Computed properties of GeCO4 (P21)

GeCO4 was modelled from SiCO4 (P21; itself made from SiO2 by substitution) by replacing Si by Ge.

Method
VASP relaxed the cell in PBEsol, with PBE PAW potentials (C, O, Ge_d), a 520 eV cutoff, Gaussian smearing of 0.02 eV. That geometry also served for the hybrid HSE06@PBE (GPAW) and mBJ (VASP).

Computing times, on virtual CPUs of a shared server
Method | k-points | One run
PBEsol (VASP) | 6×6×4 | not given
mBJ (VASP) | 6×6×4 | not given
HSE06@PBE (GPAW) | 3×4×3 | 5 min on 2 CPUs
One run is the wall time to compute the 12-atom cell from scratch, at fixed geometry with those k-points, plus any analysis of its bands, orbitals and charges, which differs between methods.

The formation energy's elemental references include diamond-cubic C. In PBEsol, the valence edge lies off the points of symmetry and was only roughly located, which at times puts the hole mass 10% or more off.

Structure
The crystal is monoclinic (P21). Its primitive cell in extended XYZ format, in Å:
12
Lattice="4.6256 0 0.0128 0 4.0491 0 -0.0077 0 6.5577" pbc="T T T"
C 0.31 0.757 0.664
C 4.308 2.781 5.907
O 1.642 1.076 0.784
O 0.31 3.097 4.698
O 2.191 1.023 3.964
O 4.421 1.365 6.098
O 0.197 3.39 0.473
O 4.308 1.072 1.873
O 2.976 3.101 5.787
O 2.427 3.047 2.606
Ge 2.595 0.78 2.24
Ge 2.023 2.805 4.331

Ge has 4 O at 1.77 to 1.83 Å; C has 4 O at 1.38 to 1.43 Å.

Properties
Property | Method and value
Band gap (eV) | PBEsol gives 3.50, HSE06@PBE gives 5.54, mBJ gives 5.89
Formation energy (eV/atom) | PBEsol gives −1.344
Volume per atom (Å³) | PBEsol gives 10.24
Harmonic-mean electron mass (m_e) | PBEsol gives 0.603
Harmonic-mean hole mass (m_e) | PBEsol gives 4.12

In PBEsol the gap is indirect; the valence edge is mainly O p; the conduction edge is mainly Ge s, O p and O s. The machine-learned potential MACE-MPA-0 has no result, as it relaxes the parent to another structure.